Relaxed structures: InGaAlN3

In InGaAlN3, every Ga atom was replaced by B or Sc. Each began in the structure of InGaAlN3, and the atoms and the lattice relaxed within its symmetry.

InBAlN3 (P3m1), unstable to distortion according to a learned potential, relaxed in PBEsol (VASP):
{"group": "P3m1", "cell": {"a": 3.078, "c": 15.362}, "sites": [["Al", "1a", 0, 0, 0.1668], ["Al", "1b", "1/3", "2/3", 0.6667], ["B", "1b", "1/3", "2/3", 0.0099], ["B", "1b", "1/3", "2/3", 0.3061], ["In", "1a", 0, 0, 0.4791], ["In", "1a", 0, 0, 0.8475], ["N", "1a", 0, 0, 0.0448], ["N", "1a", 0, 0, 0.3397], ["N", "1a", 0, 0, 0.7091], ["N", "1b", "1/3", "2/3", 0.2091], ["N", "1b", "1/3", "2/3", 0.5474], ["N", "1b", "1/3", "2/3", 0.9139]]}

InScAlN3 (P3m1), relaxed in PBEsol (VASP):
{"group": "P3m1", "cell": {"a": 3.386, "c": 16.146}, "sites": [["Al", "1a", 0, 0, 0.1651], ["Al", "1b", "1/3", "2/3", 0.6654], ["In", "1a", 0, 0, 0.5008], ["In", "1a", 0, 0, 0.8322], ["N", "1a", 0, 0, 0.0499], ["N", "1a", 0, 0, 0.3662], ["N", "1a", 0, 0, 0.6957], ["N", "1b", "1/3", "2/3", 0.1959], ["N", "1b", "1/3", "2/3", 0.5487], ["N", "1b", "1/3", "2/3", 0.8817], ["Sc", "1b", "1/3", "2/3", 0.0118], ["Sc", "1b", "1/3", "2/3", 0.3266]]}

InScAlN3 (P3m1), held on the lattice of InGaAlN3, relaxed in PBEsol (VASP):
{"group": "P3m1", "cell": {"a": 3.266, "c": 16.084}, "sites": [["Al", "1a", 0, 0, 0.1651], ["Al", "1b", "1/3", "2/3", 0.6654], ["In", "1a", 0, 0, 0.4995], ["In", "1a", 0, 0, 0.8297], ["N", "1a", 0, 0, 0.0513], ["N", "1a", 0, 0, 0.3681], ["N", "1a", 0, 0, 0.6961], ["N", "1b", "1/3", "2/3", 0.1967], ["N", "1b", "1/3", "2/3", 0.5507], ["N", "1b", "1/3", "2/3", 0.8823], ["Sc", "1b", "1/3", "2/3", 0.0097], ["Sc", "1b", "1/3", "2/3", 0.3253]]}
